Tetragonal FeCo5Zn2 from first principles

The starting structure is a calculated one from the Alexandria database (agm005964188).

How was it computed?
Our DFT code relaxed the cell in PBEsol, with our DFT code's soft PAW datasets, plane waves to 420 eV, Gaussian smearing of 0.1 eV. That geometry also served for the hybrid HSE06 (our DFT code) and r2SCAN (VASP). A copy was also relaxed with the machine-learned potential PET-OMat-S.

Computing times, on virtual CPUs of a shared AMD EPYC server
Method | k-points | One run
PBEsol (our DFT code) | 11×11×11 | 99 s on 1 CPU
r2SCAN (VASP) | 11×11×11 | not given
MS1 (VASP) | 11×11×11 | not given
HSE06 (our DFT code) | 10×10×10 | 1.9 min on 16 CPUs
PET-OMat-S | n/a | under 1 s on 1 CPU
PBEsol+DMFT (w2dynamics) | 10×10×10 | not given
One run is the wall time to compute the 8-atom cell from scratch, at fixed geometry with those k-points, plus any analysis of its bands, orbitals and charges, which differs between methods. DMFT's k-points and times are for primitive cells, which can have fewer atoms, and one run covers its bands and all the iterations of its loop.

HSE06 tends to make a metal's bands too wide and its moments too large, so a GGA is often nearer to measurement. The density of states is a broadened average over interpolated bands, and can be 20% or more from the value at the Fermi level itself. Bulk FeCo5Zn2 was computed with parallel spins. At its relaxed geometry under PBEsol, the lower of two antiparallel starts ends about 20 meV per magnetic atom higher, and no other order was tried.

Where are the atoms?
data_FeCo5Zn2
_symmetry_space_group_name_H-M 'I4/mmm'
_symmetry_Int_Tables_number 139
_cell_length_a 3.933
_cell_length_b 3.933
_cell_length_c 11.456
_cell_angle_alpha 90
_cell_angle_beta 90
_cell_angle_gamma 90
loop_
_atom_site_label
_atom_site_fract_x
_atom_site_fract_y
_atom_site_fract_z
Fe1 0 0 0
Co1 0 0 0.5
Co2 0 0.5 0.1178
Zn1 0 0 0.25

What is known of its stability?
At 0 K, PBEsol finds no imaginary vibration at the zone centre.

What does the calculation predict?
Property | Method and value
Formation energy (eV/atom) | PBEsol gives 0.003, PET-OMat-S gives −0.009
Spin moment per atom (μB) | PBEsol gives 1.16, HSE06 gives 1.45, r2SCAN gives 1.34
Volume per atom (Å³) | PBEsol gives 11.08, PET-OMat-S gives 11.64
Bulk modulus (GPa) | PBEsol gives 195, PET-OMat-S gives 163
Density of states at E_F (states/eV per atom) | PBEsol gives 0.80, HSE06 gives 0.33, r2SCAN gives 0.53
Shear modulus (GPa) | PBEsol gives 70, PET-OMat-S gives 63

It has no band gap in PBEsol, and the states at the Fermi level are mainly Co d. It has none in HSE06 either. Dynamical mean-field theory (PBEsol+DMFT in w2dynamics; U = 7.3 eV and J = 0.88 eV on Co d; U = 6.6 eV and J = 0.82 eV on Fe d) describes the paramagnet at 600 K. Such results depend on U and J. The paramagnet is a metal whose carriers scatter off the localised d electrons of Fe, so no mass enhancement is given. It has unscreened d moments of up to 2.3 μB.